Relaxed structures: KLiS

The outermost plane of K on both faces of a (100) film of KLiS was replaced by Na, Rb or Cs. The film has 18 atoms in its cell. They relaxed, at the in-plane lattice that an earlier step gave it.

A (100) film of KLiS, about 13 Å thick, relaxed in PBEsol:
18
Lattice="4.2688 0 0 0 6.9099 0 0 0 23.6724" pbc="T T F"
K 2.134 2.316 6.421
S 2.134 5.417 6.659
Li 0 6.372 6.68
S 0 1.22 8.514
Li 2.134 6.802 8.611
K 0 4.391 8.772
K 2.134 2.292 10.715
Li 0 6.877 10.747
S 2.134 5.589 10.834
S 0 1.321 12.838
Li 2.134 0.033 12.926
K 0 4.618 12.957
K 2.134 2.519 14.9
Li 0 0.108 15.061
S 2.134 5.69 15.158
Li 2.134 0.537 16.993
S 0 1.493 17.013
K 0 4.594 17.251

A (100) film of KLiS, about 13 Å thick, relaxed in r2SCAN:
18
Lattice="4.2688 0 0 0 6.9099 0 0 0 23.6724" pbc="T T F"
K 2.134 2.29 6.325
S 2.134 5.417 6.586
Li 0 6.361 6.624
S 0 1.209 8.476
Li 2.134 6.8 8.566
K 0 4.38 8.732
K 2.134 2.298 10.693
Li 0 6.868 10.737
S 2.134 5.585 10.821
Li 2.134 0.042 12.935
S 0 1.324 12.851
K 0 4.612 12.98
K 2.134 2.53 14.94
Li 0 0.11 15.107
S 2.134 5.701 15.197
Li 2.134 0.548 17.048
S 0 1.493 17.086
K 0 4.62 17.347

A (100) film of KLiS, about 13 Å thick, with Na for the outermost K, relaxed in PBEsol:
18
Lattice="4.2688 0 0 0 6.9099 0 0 0 23.8288" pbc="T T F"
Li 0 6.145 6.677
Na 2.134 2.363 6.944
S 2.134 5.108 6.872
S 0 1.132 8.505
Li 2.134 6.678 8.653
K 0 4.305 8.951
K 2.134 2.242 10.76
Li 0 6.852 10.809
S 2.134 5.578 10.957
S 0 1.332 12.871
Li 2.134 0.057 13.02
K 0 4.668 13.069
K 2.134 2.605 14.878
Li 0 0.231 15.176
S 2.134 5.778 15.324
Na 0 4.547 16.885
S 0 1.802 16.957
Li 2.134 0.765 17.151

A (100) film of KLiS, about 13 Å thick, with Na for the outermost K, relaxed in r2SCAN:
18
Lattice="4.2688 0 0 0 6.9099 0 0 0 23.8288" pbc="T T F"
Li 0 6.091 6.603
S 2.134 5.065 6.813
Na 2.134 2.317 6.884
S 0 1.103 8.458
Li 2.134 6.651 8.603
K 0 4.278 8.927
K 2.134 2.242 10.727
Li 0 6.838 10.801
S 2.134 5.569 10.952
S 0 1.341 12.877
Li 2.134 0.072 13.027
K 0 4.668 13.102
K 2.134 2.632 14.901
Li 0 0.259 15.226
S 2.134 5.806 15.371
Na 0 4.593 16.945
S 0 1.845 17.016
Li 2.134 0.819 17.226

A (100) film of KLiS, about 13 Å thick, with Rb for the outermost K, relaxed in PBEsol:
18
Lattice="4.2688 0 0 0 6.9099 0 0 0 23.8288" pbc="T T F"
Rb 2.134 2.306 6.311
S 2.134 5.512 6.701
Li 0 6.435 6.797
S 0 1.248 8.622
Li 2.134 6.846 8.699
K 0 4.409 8.823
K 2.134 2.307 10.807
Li 0 6.883 10.828
S 2.134 5.592 10.898
S 0 1.317 12.931
Li 2.134 0.027 13.001
K 0 4.603 13.022
K 2.134 2.5 15.006
Li 0 0.064 15.129
S 2.134 5.662 15.207
Li 2.134 0.474 17.032
S 0 1.398 17.128
Rb 0 4.604 17.518

A (100) film of KLiS, about 13 Å thick, with Rb for the outermost K, relaxed in r2SCAN:
18
Lattice="4.2688 0 0 0 6.9099 0 0 0 23.8288" pbc="T T F"
Rb 2.134 2.289 6.199
S 2.134 5.517 6.623
Li 0 6.429 6.747
S 0 1.239 8.584
Li 2.134 6.848 8.652
K 0 4.401 8.782
K 2.134 2.312 10.787
Li 0 6.877 10.818
S 2.134 5.592 10.882
S 0 1.318 12.946
Li 2.134 0.033 13.011
K 0 4.598 13.042
K 2.134 2.509 15.047
Li 0 0.061 15.177
S 2.134 5.671 15.245
Li 2.134 0.481 17.081
S 0 1.392 17.206
Rb 0 4.621 17.63

A (100) film of KLiS, about 13 Å thick, with Cs for the outermost K, relaxed in PBEsol:
18
Lattice="4.2688 0 0 0 6.9099 0 0 0 23.8288" pbc="T T F"
Cs 2.134 2.302 6.09
S 2.134 5.567 6.69
Li 0 6.474 6.838
S 0 1.268 8.639
Li 2.134 6.879 8.708
K 0 4.414 8.814
K 2.134 2.315 10.815
Li 0 6.888 10.831
S 2.134 5.596 10.889
S 0 1.314 12.939
Li 2.134 0.022 12.998
K 0 4.595 13.014
K 2.134 2.496 15.015
Li 0 0.031 15.121
S 2.134 5.642 15.19
Li 2.134 0.436 16.99
S 0 1.343 17.139
Cs 0 4.608 17.739

A (100) film of KLiS, about 13 Å thick, with Cs for the outermost K, relaxed in r2SCAN:
18
Lattice="4.2688 0 0 0 6.9099 0 0 0 23.8288" pbc="T T F"
Cs 2.134 2.296 5.947
S 2.134 5.578 6.608
Li 0 6.475 6.796
S 0 1.26 8.601
Li 2.134 6.887 8.659
K 0 4.405 8.769
K 2.134 2.321 10.798
Li 0 6.881 10.82
S 2.134 5.596 10.872
Li 2.134 0.029 13.009
S 0 1.314 12.956
K 0 4.589 13.031
K 2.134 2.505 15.06
Li 0 0.023 15.17
S 2.134 5.65 15.227
Li 2.134 0.435 17.032
S 0 1.332 17.221
Cs 0 4.613 17.881
